Relaxed structures: Zr5MoRh4

Films of Zr5MoRh4 were cut with (110) or (101) faces. Each has the bulk's composition, and bare surfaces. Indices refer to the conventional cell of the ordered crystal (P4/mmm). On the cubic axes of the simpler crystal in which Mo and Rh aren't told apart, (110) is of the type {110} and (101) is of the type {510}. The in-plane lattice was held at the bulk's, and all atoms relaxed.

Zr5MoRh4 (P4/mmm), relaxed in PBEsol:
{"group": "P4/mmm", "cell": {"a": 3.303, "c": 15.91}, "sites": [["Mo", "1d", 0.5, 0.5, 0.5], ["Rh", "2h", 0.5, 0.5, 0.0991], ["Rh", "2h", 0.5, 0.5, 0.2938], ["Zr", "1a", 0, 0, 0], ["Zr", "2g", 0, 0, 0.1981], ["Zr", "2g", 0, 0, 0.4]]}

The (110) surface of Zr5MoRh4 (P4/mmm), 9.3 Å film, relaxed in r2SCAN:
40
Lattice="16.0664 0 0 0 4.7108 0 0 0 20.0061" pbc="T T F"
Zr 0 2.355 6.436
Zr 3.214 2.355 6.452
Zr 6.432 2.355 6.496
Zr 9.634 2.355 6.496
Zr 12.852 2.355 6.452
Mo 8.033 0 6.592
Rh 1.583 0 6.725
Rh 4.717 0 6.692
Rh 11.35 0 6.692
Rh 14.483 0 6.725
Zr 0 0 8.825
Zr 3.215 0 8.824
Zr 6.425 0 8.818
Zr 9.641 0 8.818
Zr 12.851 0 8.824
Rh 1.565 2.355 8.755
Rh 4.677 2.355 8.774
Mo 8.033 2.355 8.796
Rh 11.389 2.355 8.774
Rh 14.502 2.355 8.755
Rh 4.677 0 11.232
Mo 8.033 0 11.21
Rh 11.389 0 11.232
Zr 0 2.355 11.181
Zr 3.215 2.355 11.182
Zr 6.425 2.355 11.188
Zr 9.641 2.355 11.188
Zr 12.851 2.355 11.182
Rh 1.565 0 11.252
Rh 14.502 0 11.252
Rh 1.583 2.355 13.281
Rh 4.717 2.355 13.314
Rh 11.35 2.355 13.314
Rh 14.483 2.355 13.281
Mo 8.033 2.355 13.414
Zr 6.432 0 13.51
Zr 9.634 0 13.51
Zr 0 0 13.57
Zr 3.214 0 13.555
Zr 12.852 0 13.555

The (110) surface of Zr5MoRh4 (P4/mmm), 9.3 Å film, relaxed in PBEsol:
40
Lattice="15.9101 0 0 0 4.6707 0 0 0 20.0061" pbc="T T F"
Zr 0 2.335 6.463
Zr 3.183 2.335 6.475
Zr 6.37 2.335 6.521
Zr 9.541 2.335 6.521
Zr 12.727 2.335 6.475
Mo 7.955 0 6.649
Rh 1.57 0 6.742
Rh 4.677 0 6.71
Rh 11.233 0 6.71
Rh 14.341 0 6.742
Zr 0 0 8.841
Zr 3.186 0 8.838
Zr 6.361 0 8.836
Zr 9.549 0 8.836
Zr 12.724 0 8.838
Rh 1.555 2.335 8.76
Rh 4.644 2.335 8.782
Mo 7.955 2.335 8.805
Rh 11.266 2.335 8.782
Rh 14.355 2.335 8.76
Rh 1.555 0 11.247
Rh 4.644 0 11.224
Mo 7.955 0 11.201
Rh 11.266 0 11.224
Rh 14.355 0 11.247
Zr 0 2.335 11.165
Zr 3.186 2.335 11.168
Zr 6.361 2.335 11.17
Zr 9.549 2.335 11.17
Zr 12.724 2.335 11.168
Rh 1.57 2.335 13.264
Rh 4.677 2.335 13.296
Rh 11.233 2.335 13.296
Rh 14.341 2.335 13.264
Mo 7.955 2.335 13.357
Zr 0 0 13.543
Zr 3.183 0 13.531
Zr 6.37 0 13.485
Zr 9.541 0 13.485
Zr 12.727 0 13.531

The (101) surface of Zr5MoRh4 (P4/mmm), 12.9 Å film, relaxed in r2SCAN:
40
Lattice="16.4081 0 0 0 3.3311 0 0 0 25.2943" pbc="T T F"
Zr 9.146 0 6.586
Rh 1.077 1.666 6.73
Zr 12.307 0 7.245
Rh 4.292 1.666 7.382
Zr 15.687 0 7.658
Mo 7.521 1.666 7.791
Zr 2.492 0 8.275
Rh 10.657 1.666 8.434
Rh 13.754 1.666 8.733
Zr 5.66 0 9.027
Rh 0.452 1.666 9.596
Zr 8.814 0 9.87
Rh 3.598 1.666 10.292
Zr 11.983 0 10.484
Zr 14.952 0 10.95
Mo 6.907 1.666 11.029
Zr 1.736 0 11.543
Rh 10.121 1.666 11.829
Zr 4.952 0 12.231
Rh 13.144 1.666 12.538
Rh 16.283 1.666 12.757
Zr 8.067 0 13.064
Rh 2.898 1.666 13.465
Zr 11.283 0 13.751
Zr 14.476 0 14.345
Mo 6.113 1.666 14.266
Zr 1.037 0 14.81
Rh 9.422 1.666 15.002
Zr 4.205 0 15.424
Rh 12.568 1.666 15.698
Zr 7.359 0 16.267
Rh 15.673 1.666 16.561
Rh 2.362 1.666 16.86
Zr 10.528 0 17.019
Mo 5.499 1.666 17.504
Zr 13.74 0 17.637
Rh 8.727 1.666 17.912
Zr 0.712 0 18.049
Rh 11.943 1.666 18.564
Zr 3.873 0 18.708

The (101) surface of Zr5MoRh4 (P4/mmm), 12.9 Å film, relaxed in PBEsol:
40
Lattice="16.2493 0 0 0 3.3027 0 0 0 25.2943" pbc="T T F"
Zr 9.051 0 6.637
Rh 1.062 1.651 6.775
Zr 12.214 0 7.286
Rh 4.269 1.651 7.421
Zr 15.528 0 7.708
Mo 7.427 1.651 7.84
Zr 2.466 0 8.312
Rh 10.53 1.651 8.425
Rh 13.618 1.651 8.846
Zr 5.599 0 9.078
Rh 0.463 1.651 9.625
Zr 8.734 0 9.886
Rh 3.568 1.651 10.314
Zr 11.841 0 10.476
Zr 14.804 0 10.969
Mo 6.843 1.651 11.047
Zr 1.71 0 11.565
Rh 10.014 1.651 11.842
Zr 4.899 0 12.24
Rh 13.024 1.651 12.502
Rh 16.118 1.651 12.793
Zr 7.994 0 13.054
Rh 2.88 1.651 13.452
Zr 11.183 0 13.73
Mo 6.051 1.651 14.247
Zr 14.338 0 14.325
Zr 1.052 0 14.818
Rh 9.325 1.651 14.98
Zr 4.159 0 15.408
Rh 12.43 1.651 15.669
Zr 7.294 0 16.216
Rh 15.525 1.651 16.448
Rh 2.363 1.651 16.869
Zr 10.428 0 16.982
Mo 5.466 1.651 17.454
Zr 13.614 0 17.586
Rh 8.624 1.651 17.873
Zr 0.68 0 18.008
Rh 11.831 1.651 18.519
Zr 3.843 0 18.657
